Relaxed structures: SnSSe

The amount of Al in SnSSe was varied, by putting it in place of one Sn atom in cells of 24 and 12 atoms. In each cell the atoms and the lattice relaxed.

Al substituting for Sn in SnSSe (P21/m), 12.5% Al, relaxed in r2SCAN+D3(BJ) (VASP):
24
Lattice="-5.9082 0 6.4581 5.9202 0 6.4733 5.9142 7.4447 0.0076" pbc="T T T"
Sn -0.03 0.912 1.536
Se 1.583 2.771 2.684
Se 7.498 6.514 2.692
Se -1.574 0.933 3.758
Se 4.341 4.65 3.765
Sn 0.026 2.832 4.88
Sn 5.94 2.752 4.888
Sn 5.943 6.514 4.886
S -4.507 0.851 5.886
S 1.45 0.938 5.944
S 1.407 4.733 5.894
S 7.364 4.645 5.951
S 10.417 6.514 6.913
S -1.443 2.777 6.99
S 4.471 2.806 6.998
S 4.476 6.514 6.992
Sn -0.024 4.672 8.002
Sn -0.005 0.918 8.078
Sn 5.909 4.666 8.085
Se 1.589 2.813 9.15
Se 7.437 6.514 9.288
Se -1.512 0.84 10.282
Se 4.402 4.744 10.29
Al 5.958 6.514 11.436

Al substituting for Sn in SnSSe (P21/m), 12.5% Al, relaxed in PBE+D3(BJ) (VASP):
24
Lattice="-5.7139 0 6.4578 5.7649 0 6.5089 5.7394 7.4658 0.0256" pbc="T T T"
Sn -0.038 0.913 1.537
Se 1.612 2.775 2.683
Se 7.347 6.533 2.704
Se -1.584 0.936 3.773
Se 4.155 4.663 3.799
Sn 0.048 2.841 4.891
Sn 5.787 2.758 4.917
Sn 5.793 6.533 4.916
S -4.301 0.843 5.88
S 1.439 4.756 5.906
S 1.488 0.943 5.963
S 7.227 4.657 5.988
S -1.44 2.78 7.008
S 4.3 2.819 7.033
S 4.311 6.533 7.029
S 10.069 6.533 6.952
Sn -0.013 4.687 8.021
Sn 0.017 0.92 8.107
Sn 5.756 4.679 8.132
Se 1.638 2.825 9.166
Se 7.309 6.533 9.344
Se -1.499 0.833 10.325
Se 4.24 4.767 10.351
Al 5.822 6.533 11.483

Al substituting for Sn in SnSSe (P21/m), 25% Al, relaxed in r2SCAN+D3(BJ) (VASP):
12
Lattice="-5.7756 -3.6997 0.0662 5.7756 -3.6997 -0.0662 -0.0797 -3.6997 6.4525" pbc="T T T"
S 4.367 -4.625 0.366
S -1.461 -4.625 0.495
Sn -0.04 -6.477 1.551
Sn -0.04 -2.772 1.551
Se -4.215 -4.625 2.758
Se 1.456 -4.625 2.848
Se 4.214 -6.553 3.696
Se -1.562 -6.397 3.762
Sn -0.039 -8.324 4.86
Al -0.023 -4.625 4.98
S 1.321 -6.418 5.892
S -4.454 -6.531 5.958

Al substituting for Sn in SnSSe (P21/m), 25% Al, relaxed in PBE+D3(BJ) (VASP):
12
Lattice="-5.6199 -3.7067 0.047 5.6199 -3.7067 -0.047 -0.056 -3.7067 6.4674" pbc="T T T"
S 4.199 -4.633 0.381
S -1.478 -4.633 0.495
Sn -0.04 -6.486 1.558
Sn -0.04 -2.781 1.558
Se -4.025 -4.633 2.732
Se 1.488 -4.633 2.86
Se 4.05 -6.575 3.739
Se -1.57 -6.399 3.786
Sn -0.016 -8.34 4.866
Al 0.001 -4.633 4.99
S -4.262 -6.551 5.944
S 1.358 -6.423 5.897
